Computed properties of Ta5Cu3 (P4/mmm)

This crystal was modelled from Zr5Cu3 (P4/mmm) by replacing Zr by Ta.

We optimised the atoms and lattice with plane-wave r2SCAN in VASP, keeping the symmetry. For comparison we relaxed it with the machine-learned potential PET-OMAD-S and BEEF-vdW (VASP).

Computing times, on virtual CPUs of a shared Intel Xeon server
Method | k-points | One run
r2SCAN (VASP) | 13×13×3 | not given
r2SCAN (GPAW) | 13×13×3 | 1.9 min on 8 CPUs
BEEF-vdW (VASP) | 13×13×3 | not given
SCAN (VASP) | 13×13×3 | not given
PET-OMAD-S | n/a | under 1 s on 1 CPU
One run is the wall time to compute the 8-atom cell from scratch, at fixed geometry with those k-points, plus any analysis of its bands, orbitals and charges, which differs between methods.

The cell's proportions changed by 30% as it relaxed. A machine-learned potential finds that this structure, once disturbed, distorts and gains at least 7 meV per atom. BEEF-vdW is a GGA with nonlocal correlation for dispersion forces, fitted with surface chemistry in mind. The density of states is a broadened average over interpolated bands, and can be 20% or more from the value at the Fermi level itself.

data_Ta5Cu3
_symmetry_space_group_name_H-M 'P4/mmm'
_symmetry_Int_Tables_number 123
_cell_length_a 2.775
_cell_length_b 2.775
_cell_length_c 16.323
_cell_angle_alpha 90
_cell_angle_beta 90
_cell_angle_gamma 90
loop_
_atom_site_label
_atom_site_fract_x
_atom_site_fract_y
_atom_site_fract_z
Cu1 0 0 0.5
Cu2 0.5 0.5 0.1178
Ta1 0 0 0
Ta2 0 0 0.2378
Ta3 0.5 0.5 0.3792

Property | Method and value
Formation energy (eV/atom) | r2SCAN gives 0.098, PET-OMAD-S gives 0.072, BEEF-vdW gives 0.113
Volume per atom (Å³) | r2SCAN gives 15.71, PET-OMAD-S gives 15.34, BEEF-vdW gives 16.13
Bulk modulus (GPa) | PET-OMAD-S gives 182
Density of states at E_F (states/eV per atom) | r2SCAN gives 0.71, BEEF-vdW gives 0.78

It has no band gap in r2SCAN, and the states at the Fermi level are mainly Ta d. The force field EAM has no result, as it relaxes the crystal to another structure.

At 0 K, PET-OMAD-S finds no imaginary vibration in a supercell of 32 atoms. In r2SCAN it is unstable against its elements.